Relaxed structures: Pd4Zn2SnGe

One point defect at a time was put into Pd4Zn2SnGe: Zn vacancy (8-fold site); Pd vacancy. The perfect cell has 32 atoms. Its lattice was held, and the atoms relaxed.

A neutral Zn vacancy (8-fold site) in Pd4Zn2SnGe (P4/mmm), 32-atom cell, relaxed in r2SCAN:
{"group": "I4/mmm", "cell": {"a": 8.661, "c": 13.032}, "sites": [["Ge", "8h", 0.2454, 0.2454, 0], ["Pd", "16n", 0, 0.2493, 0.1171], ["Pd", "16n", 0, 0.2511, 0.3847], ["Sn", "4d", 0, 0.5, 0.25], ["Sn", "4e", 0, 0, 0.2488], ["Zn", "2b", 0, 0, 0.5], ["Zn", "4c", 0, 0.5, 0], ["Zn", "8f", 0.25, 0.25, 0.25]]}

A neutral Zn vacancy (8-fold site) in Pd4Zn2SnGe (P4/mmm), 32-atom cell, relaxed in PBEsol:
{"group": "I4/mmm", "cell": {"a": 8.612, "c": 12.972}, "sites": [["Ge", "8h", 0.2454, 0.2454, 0], ["Pd", "16n", 0, 0.2478, 0.1165], ["Pd", "16n", 0, 0.2514, 0.3848], ["Sn", "4d", 0, 0.5, 0.25], ["Sn", "4e", 0, 0, 0.2494], ["Zn", "2b", 0, 0, 0.5], ["Zn", "4c", 0, 0.5, 0], ["Zn", "8f", 0.25, 0.25, 0.25]]}

A neutral Pd vacancy in Pd4Zn2SnGe (P4/mmm), 32-atom cell, relaxed in r2SCAN:
{"group": "Imm2", "cell": {"a": 8.661, "b": 8.661, "c": 13.032}, "sites": [["Ge", "4d", 0, 0.2487, 0.2511], ["Ge", "4d", 0, 0.2498, 0.7504], ["Pd", "2a", 0, 0, 0.138], ["Pd", "2a", 0, 0, 0.6287], ["Pd", "2a", 0, 0, 0.8633], ["Pd", "2b", 0, 0.5, 0.1253], ["Pd", "2b", 0, 0.5, 0.3649], ["Pd", "2b", 0, 0.5, 0.639], ["Pd", "2b", 0, 0.5, 0.8675], ["Pd", "8e", 0.247, 0.2545, 0.6344], ["Pd", "8e", 0.2483, 0.2441, 0.8668], ["Sn", "4c", 0.2416, 0, 0.4949], ["Sn", "4c", 0.2499, 0, 0.0013], ["Zn", "4c", 0.2368, 0, 0.2595], ["Zn", "4c", 0.2466, 0.5, 0.2447], ["Zn", "4d", 0, 0.2504, 0.0018], ["Zn", "4d", 0, 0.2507, 0.4974]]}

A neutral Pd vacancy in Pd4Zn2SnGe (P4/mmm), 32-atom cell, relaxed in PBEsol:
{"group": "Imm2", "cell": {"a": 8.612, "b": 8.612, "c": 12.972}, "sites": [["Ge", "4d", 0, 0.2481, 0.2514], ["Ge", "4d", 0, 0.2501, 0.7502], ["Pd", "2a", 0, 0, 0.1368], ["Pd", "2a", 0, 0, 0.63], ["Pd", "2a", 0, 0, 0.8636], ["Pd", "2b", 0, 0.5, 0.1259], ["Pd", "2b", 0, 0.5, 0.3648], ["Pd", "2b", 0, 0.5, 0.6389], ["Pd", "2b", 0, 0.5, 0.8677], ["Pd", "8e", 0.2477, 0.2436, 0.8667], ["Pd", "8e", 0.2478, 0.2544, 0.6343], ["Sn", "4c", 0.2409, 0, 0.4948], ["Sn", "4c", 0.2497, 0.5, 0.5014], ["Zn", "4c", 0.2372, 0, 0.2592], ["Zn", "4c", 0.2467, 0.5, 0.2448], ["Zn", "4d", 0, 0.2506, 0.4977], ["Zn", "4d", 0, 0.2507, 0.0015]]}
